Trigonal HfZrAl2N4 from first principles

HfZrAl2N4 was built from HfZrV2N4 (R3m; itself made from HfN by substitution) by replacing V by Al.

How was it computed?
The geometry is from r2SCAN (VASP, 520 eV cutoff) under symmetry constraints. Values from the machine-learned potential PET-OMat-S follow a separate relaxation.

Computing times, on virtual CPUs of a shared Intel Xeon server
Method | k-points | One run
r2SCAN (VASP) | 12×12×12 | 2.9 min on 4 CPUs
PET-OMat-S | n/a | under 1 s on 1 CPU
One run is the wall time to compute the 8-atom cell from scratch, at fixed geometry with those k-points, plus any analysis of its bands, orbitals and charges, which differs between methods.

The density of states is a broadened average over interpolated bands, and can be 20% or more from the value at the Fermi level itself.

Where are the atoms?
The crystal is trigonal (R3m). Its primitive cell in JSON:
{"lattice_angstrom": [[1.5215, 2.6353, 0.0], [-1.5215, 2.6353, 0.0], [0.0, -1.7569, 10.133]], "species": ["N", "N", "N", "N", "Al", "Al", "Zr", "Hf"], "fractional": [[0.6215, 0.6215, 0.8645], [0.8681, 0.8681, 0.6042], [0.1268, 0.1268, 0.3804], [0.3853, 0.3853, 0.156], [0.496, 0.496, 0.488], [0.7531, 0.7531, 0.2593], [0.0014, 0.0014, 0.0042], [0.2478, 0.2478, 0.7434]]}

What does the calculation predict?
Property | Method and value
Formation energy (eV/atom) | r2SCAN gives −1.603, PET-OMat-S gives −1.424
Volume per atom (Å³) | r2SCAN gives 10.16, PET-OMat-S gives 10.32
Bulk modulus (GPa) | PET-OMat-S gives 234
Density of states at E_F (states/eV per atom) | r2SCAN gives 0.11

It has no band gap in r2SCAN, and the states at the Fermi level are mainly Zr d, Hf d and N p.

What is known of its stability?
At 0 K, PET-OMat-S finds no imaginary vibration in a supercell of 32 atoms.